Relaxed structures: WMoO6

In WMoO6, every Mo atom was replaced by Cr, Se, Te or Re. Each began in the structure of WMoO6, and the atoms and the lattice relaxed within its symmetry.

WCrO6 (P4mm), unstable to distortion according to a learned potential, relaxed in LDA (VASP):
{"group": "P4mm", "cell": {"a": 5.094, "c": 3.92}, "sites": [["Cr", "1a", 0, 0, 0.0925], ["O", "1a", 0, 0, 0.492], ["O", "1b", 0.5, 0.5, 0.4829], ["O", "4d", 0.2407, 0.2407, 0.9991], ["W", "1b", 0.5, 0.5, 0.9364]]}

WSeO6 (P4mm), unstable to distortion according to a learned potential, relaxed in LDA (VASP):
{"group": "P4mm", "cell": {"a": 5.073, "c": 3.879}, "sites": [["O", "1a", 0, 0, 0.5003], ["O", "1b", 0.5, 0.5, 0.4881], ["O", "4d", 0.2394, 0.2394, 0.9951], ["Se", "1a", 0, 0, 0.0838], ["W", "1b", 0.5, 0.5, 0.9477]]}

WTeO6 (P4mm), unstable to distortion according to a learned potential, relaxed in LDA (VASP):
{"group": "P4mm", "cell": {"a": 5.324, "c": 3.792}, "sites": [["O", "1a", 0, 0, 0.5049], ["O", "1b", 0.5, 0.5, 0.4973], ["O", "4d", 0.2503, 0.2503, 0.005], ["Te", "1a", 0, 0, 0.0055], ["W", "1b", 0.5, 0.5, 0.9723]]}

WSeO6 (P4mm), held on the lattice of WMoO6, relaxed in LDA (VASP):
{"group": "P4mm", "cell": {"a": 5.283, "c": 3.905}, "sites": [["O", "1a", 0, 0, 0.4811], ["O", "1b", 0.5, 0.5, 0.4869], ["O", "4d", 0.2437, 0.2437, 0.9859], ["Se", "1a", 0, 0, 0.0606], ["W", "1b", 0.5, 0.5, 0.0277]]}
